Tetragonal TaCo2As from first principles

The starting structure is that of TiCu2P (I41/amd), with Cu replaced by Co, P replaced by As, and Ti replaced by Ta.

Method
VASP relaxed the atoms and the lattice in PBE, with PBE PAW potentials (Co, As, Ta_pv), a 520 eV cutoff, Gaussian smearing of 0.1 eV and 7×7×7 k-points along the computed cell's own vectors. The spins are collinear and spin–orbit coupling is left out, so no moment has an orbital part. An atom's moment is the part within a sphere round it, so the atoms' moments needn't add up to the cell's. In a test, such moments on V to Ni lay typically 0.2 to 0.4 μB from measured ordered moments. In a test, a search of spin orders like the one below ended with antiparallel spins for three in four known antiferromagnets, and with parallel ones for seven in eight ferromagnets.

Computing times, on virtual CPUs of a shared server
Method | k-points | Work | Runs | Total CPU time
PBE (VASP) | 7×7×7 | 1 cell of 16 atoms, relaxed | 7 | 4.6 h
A total includes any relaxation, mostly from another method's geometry, and further runs for band edges, spin states, other properties or references, whose cells and meshes can differ.

The PBE formation energy is against the pure elements, each relaxed by the same method, and has no fitted corrections. In a test on known compounds, such values lay typically 0.05 eV per atom from measured enthalpies, and over 0.18 in one case of ten. It doesn't show whether the crystal is stable against other compounds.

Structure
The crystal is tetragonal (I41/amd). Its 16-atom cell in JSON:
{"lattice_angstrom": [[0.0, -3.6306, 0.0], [-3.6306, 0.0, 0.0], [1.8153, -1.8153, -16.3666]], "species": ["Co", "Co", "Co", "Co", "Co", "Co", "Co", "Co", "As", "As", "As", "As", "Ta", "Ta", "Ta", "Ta"], "fractional": [[0.6503, 0.8497, 0.6994], [0.0997, 0.9003, 0.8006], [0.9003, 0.0997, 0.1994], [0.8497, 0.6503, 0.3006], [0.4, 0.6, 0.2001], [0.35, 0.15, 0.2999], [0.6, 0.4, 0.7999], [0.15, 0.35, 0.7001], [0.5518, 0.9482, 0.8964], [0.1982, 0.8018, 0.6036], [0.9482, 0.5518, 0.1036], [0.8018, 0.1982, 0.3964], [0.0289, 0.4711, 0.9422], [0.4711, 0.0289, 0.0578], [0.2789, 0.7211, 0.4422], [0.7211, 0.2789, 0.5578]]}

Spin moments in μB, in the same order of atoms:
PBE: 1.36 1.36 −1.36 −1.36 −1.34 −1.34 1.34 1.34 0.00 0.00 0.00 0.00 0.00 0.00 0.00 0.00

Results
Net spin moment of the 16-atom cell: PBE gives 0.01 μB
Formation energy: PBE gives −0.216 eV/atom
Volume: PBE gives 13.48 Å³ per atom

In PBE the state given has antiparallel spins that cancel, and no gap or one of under 0.1 eV. Its spins started with sizes of 2.5 μB on Co. The crystal was first relaxed from a start with parallel spins, and two other patterns of signs were then tried at that geometry. The lower lay 16 meV per atom of Co below the first state, so it was relaxed in its turn and is the one given. The first had parallel spins, with a net moment of 10.19 μB for this cell. An order that wasn't tried may lie lower. The relaxation kept the symmetry of the atoms and their starting spins. Any distortions of under 0.02 Å were then averaged out.